Relaxed structures: Al4PAsSb2

In Al4PAsSb2, one P atom in 4 was replaced by C, Si or Se. All runs used one cell of 32 atoms, in which the atoms and the lattice relaxed.

C substituting for P in Al4PAsSb2 (Amm2), 1 in 4, relaxed in r2SCAN:
{"group": "Cmm2", "cell": {"a": 8.087, "b": 16.415, "c": 11.809}, "sites": [["Al", "4c", 0.25, 0.25, 0.4905], ["Al", "4c", 0.25, 0.25, 0.9896], ["Al", "4d", 0.213, 0.5, 0.47], ["Al", "4d", 0.2499, 0, 0.9912], ["Al", "4e", 0, 0.1228, 0.2654], ["Al", "4e", 0, 0.1254, 0.7577], ["Al", "4e", 0, 0.3707, 0.762], ["Al", "4e", 0, 0.3976, 0.2822], ["As", "2a", 0, 0, 0.8732], ["As", "2b", 0, 0.5, 0.8726], ["As", "4e", 0, 0.2555, 0.3713], ["C", "2b", 0, 0.5, 0.3762], ["P", "2a", 0, 0, 0.3782], ["P", "4e", 0, 0.2473, 0.8749], ["Sb", "8f", 0.242, 0.376, 0.1285], ["Sb", "8f", 0.2469, 0.3785, 0.619]]}

C substituting for P in Al4PAsSb2 (Amm2), 1 in 4, relaxed in PBEsol:
{"group": "Cmm2", "cell": {"a": 8.058, "b": 16.38, "c": 11.78}, "sites": [["Al", "4c", 0.25, 0.25, 0.4903], ["Al", "4c", 0.25, 0.25, 0.9899], ["Al", "4d", 0.2132, 0.5, 0.4694], ["Al", "4d", 0.2499, 0.5, 0.9915], ["Al", "4e", 0, 0.1225, 0.2654], ["Al", "4e", 0, 0.1255, 0.7577], ["Al", "4e", 0, 0.3703, 0.7623], ["Al", "4e", 0, 0.3977, 0.2825], ["As", "2a", 0, 0, 0.8731], ["As", "2b", 0, 0.5, 0.8722], ["As", "4e", 0, 0.2557, 0.3703], ["C", "2b", 0, 0.5, 0.3764], ["P", "2a", 0, 0, 0.3793], ["P", "4e", 0, 0.247, 0.8752], ["Sb", "8f", 0.2412, 0.3759, 0.1289], ["Sb", "8f", 0.2468, 0.3788, 0.6186]]}

Si substituting for P in Al4PAsSb2 (Amm2), 1 in 4, relaxed in r2SCAN:
{"group": "Cmm2", "cell": {"a": 8.308, "b": 16.659, "c": 11.808}, "sites": [["Al", "4c", 0.25, 0.25, 0.4905], ["Al", "4c", 0.25, 0.25, 0.9851], ["Al", "4d", 0.2476, 0, 0.4851], ["Al", "4d", 0.2492, 0.5, 0.9916], ["Al", "4e", 0, 0.1208, 0.2621], ["Al", "4e", 0, 0.1288, 0.7637], ["Al", "4e", 0, 0.3727, 0.761], ["Al", "4e", 0, 0.3755, 0.2632], ["As", "2a", 0, 0, 0.8749], ["As", "2b", 0, 0.5, 0.8742], ["As", "4e", 0, 0.2475, 0.3741], ["P", "2a", 0, 0, 0.3755], ["P", "4e", 0, 0.2512, 0.875], ["Sb", "8f", 0.2483, 0.1245, 0.6253], ["Sb", "8f", 0.2498, 0.1262, 0.1242], ["Si", "2b", 0, 0.5, 0.3746]]}

Si substituting for P in Al4PAsSb2 (Amm2), 1 in 4, relaxed in PBEsol:
{"group": "Cmm2", "cell": {"a": 8.286, "b": 16.598, "c": 11.793}, "sites": [["Al", "4c", 0.25, 0.25, 0.4904], ["Al", "4c", 0.25, 0.25, 0.9846], ["Al", "4d", 0.2479, 0, 0.4849], ["Al", "4d", 0.2493, 0.5, 0.9915], ["Al", "4e", 0, 0.1205, 0.2622], ["Al", "4e", 0, 0.1291, 0.7642], ["Al", "4e", 0, 0.3726, 0.7609], ["Al", "4e", 0, 0.3757, 0.263], ["As", "2a", 0, 0, 0.8748], ["As", "2b", 0, 0.5, 0.8741], ["As", "4e", 0, 0.2476, 0.3738], ["P", "2a", 0, 0, 0.3761], ["P", "4e", 0, 0.2515, 0.8752], ["Sb", "8f", 0.2479, 0.1244, 0.6255], ["Sb", "8f", 0.2498, 0.1264, 0.1242], ["Si", "2b", 0, 0.5, 0.3749]]}

Se substituting for P in Al4PAsSb2 (Amm2), 1 in 4, spin-polarized, relaxed in r2SCAN:
{"group": "Cmm2", "cell": {"a": 8.401, "b": 16.641, "c": 11.713}, "sites": [["Al", "4c", 0.25, 0.25, 0.4901], ["Al", "4c", 0.25, 0.25, 0.9838], ["Al", "4d", 0.2335, 0, 0.4905], ["Al", "4d", 0.2497, 0.5, 0.9885], ["Al", "4e", 0, 0.1225, 0.262], ["Al", "4e", 0, 0.1283, 0.7634], ["Al", "4e", 0, 0.3701, 0.2551], ["Al", "4e", 0, 0.3727, 0.7624], ["As", "2a", 0, 0, 0.875], ["As", "2b", 0, 0.5, 0.8749], ["As", "4e", 0, 0.2488, 0.3765], ["P", "2a", 0, 0, 0.3735], ["P", "4e", 0, 0.2507, 0.8759], ["Sb", "8f", 0.2478, 0.1252, 0.1244], ["Sb", "8f", 0.2494, 0.1254, 0.6266], ["Se", "2b", 0, 0.5, 0.3758]]}

Se substituting for P in Al4PAsSb2 (Amm2), 1 in 4, spin-polarized, relaxed in PBEsol:
{"group": "Cmm2", "cell": {"a": 8.383, "b": 16.608, "c": 11.673}, "sites": [["Al", "4c", 0.25, 0.25, 0.4901], ["Al", "4c", 0.25, 0.25, 0.9835], ["Al", "4d", 0.2339, 0, 0.4903], ["Al", "4d", 0.2498, 0.5, 0.9883], ["Al", "4e", 0, 0.1225, 0.2622], ["Al", "4e", 0, 0.1285, 0.7637], ["Al", "4e", 0, 0.3703, 0.2552], ["Al", "4e", 0, 0.3725, 0.7626], ["As", "2a", 0, 0, 0.8747], ["As", "2b", 0, 0.5, 0.8748], ["As", "4e", 0, 0.2488, 0.3766], ["P", "2a", 0, 0, 0.3733], ["P", "4e", 0, 0.2507, 0.8762], ["Sb", "8f", 0.2475, 0.1253, 0.1243], ["Sb", "8f", 0.2494, 0.1254, 0.6267], ["Se", "2b", 0, 0.5, 0.376]]}
